Relaxed structures: RhAl3

Films of RhAl3 with (0001) faces were cut to different thicknesses. Each has the bulk's composition, and bare surfaces. The in-plane lattice was held at the bulk's, and all atoms relaxed.

The (0001) surface of RhAl3 (P63/mmc), 3.9 Å film, relaxed in r2SCAN (our DFT code):
4
Lattice="4.2556 0 0 -2.1278 3.6855 0 0 0 15.6543" pbc="T T F"
Al 0 2.457 6.584
Al 0 0 7.827
Rh 2.128 1.228 7.827
Al 0 2.457 9.071

The (0001) surface of RhAl3 (P63/mmc), 3.9 Å film, relaxed in PBEsol (our DFT code):
4
Lattice="4.2522 0 0 -2.1261 3.6825 0 0 0 15.6543" pbc="T T F"
Al 0 2.455 6.576
Al 0 0 7.827
Rh 2.126 1.228 7.827
Al 0 2.455 9.078

The (0001) surface of RhAl3 (P63/mmc), 7.7 Å film, relaxed in r2SCAN (our DFT code):
8
Lattice="4.2556 0 0 -2.1278 3.6855 0 0 0 19.5171" pbc="T T F"
Al 0 2.457 6.603
Al 0 0 7.645
Rh 2.128 1.228 7.849
Al 0 2.457 9.177
Al 2.128 1.228 10.34
Rh 0 2.457 11.668
Al 0 0 11.872
Al 2.128 1.228 12.914

The (0001) surface of RhAl3 (P63/mmc), 7.7 Å film, relaxed in PBEsol (our DFT code):
8
Lattice="4.2522 0 0 -2.1261 3.6825 0 0 0 19.5171" pbc="T T F"
Al 0 2.455 6.578
Al 0 0 7.669
Rh 2.126 1.228 7.855
Al 0 2.455 9.174
Al 2.126 1.228 10.343
Rh 0 2.455 11.663
Al 0 0 11.848
Al 2.126 1.228 12.939

The (0001) surface of RhAl3 (P63/mmc), 7.7 Å film, relaxed in OFR2 (VASP):
8
Lattice="4.2448 0 0 -2.1224 3.6761 0 0 0 19.5171" pbc="T T F"
Al 0 2.451 6.567
Al 0 0 7.639
Rh 2.122 1.225 7.868
Al 0 2.451 9.162
Al 2.122 1.225 10.355
Rh 0 2.451 11.65
Al 0 0 11.878
Al 2.122 1.225 12.95

The (0001) surface of RhAl3 (P63/mmc), 11.6 Å film, relaxed in r2SCAN (our DFT code):
12
Lattice="4.2556 0 0 -2.1278 3.6855 0 0 0 23.38" pbc="T T F"
Al 0 2.457 6.546
Al 0 0 7.617
Rh 2.128 1.228 7.871
Al 0 2.457 9.131
Al 2.128 1.228 10.351
Al 0 0 11.69
Rh 0 2.457 11.69
Al 2.128 1.228 13.029
Al 0 2.457 14.249
Rh 2.128 1.228 15.508
Al 0 0 15.763
Al 0 2.457 16.834

The (0001) surface of RhAl3 (P63/mmc), 11.6 Å film, relaxed in PBEsol (our DFT code):
12
Lattice="4.2522 0 0 -2.1261 3.6825 0 0 0 23.38" pbc="T T F"
Al 0 2.455 6.548
Al 0 0 7.656
Rh 2.126 1.228 7.871
Al 0 2.455 9.142
Al 2.126 1.228 10.351
Al 0 0 11.69
Rh 0 2.455 11.69
Al 2.126 1.228 13.029
Al 0 2.455 14.238
Rh 2.126 1.228 15.508
Al 0 0 15.724
Al 0 2.455 16.832

The (0001) surface of RhAl3 (P63/mmc), 15.5 Å film, relaxed in r2SCAN (our DFT code):
16
Lattice="4.2556 0 0 -2.1278 3.6855 0 0 0 27.2428" pbc="T T F"
Al 0 2.457 6.535
Al 0 0 7.608
Rh 2.128 1.228 7.866
Al 0 2.457 9.124
Al 2.128 1.228 10.339
Al 0 0 11.667
Rh 0 2.457 11.691
Al 2.128 1.228 13.005
Al 0 2.457 14.238
Al 0 0 15.576
Rh 2.128 1.228 15.552
Al 0 2.457 16.904
Al 2.128 1.228 18.119
Rh 0 2.457 19.377
Al 0 0 19.635
Al 2.128 1.228 20.708

The (0001) surface of RhAl3 (P63/mmc), 15.5 Å film, relaxed in PBEsol (our DFT code):
16
Lattice="4.2522 0 0 -2.1261 3.6825 0 0 0 27.2428" pbc="T T F"
Al 0 2.455 6.534
Al 0 0 7.648
Rh 2.126 1.228 7.872
Al 0 2.455 9.134
Al 2.126 1.228 10.344
Al 0 0 11.675
Rh 0 2.455 11.693
Al 2.126 1.228 13.01
Al 0 2.455 14.232
Rh 2.126 1.228 15.549
Al 0 0 15.568
Al 0 2.455 16.899
Al 2.126 1.228 18.109
Rh 0 2.455 19.371
Al 0 0 19.595
Al 2.126 1.228 20.709
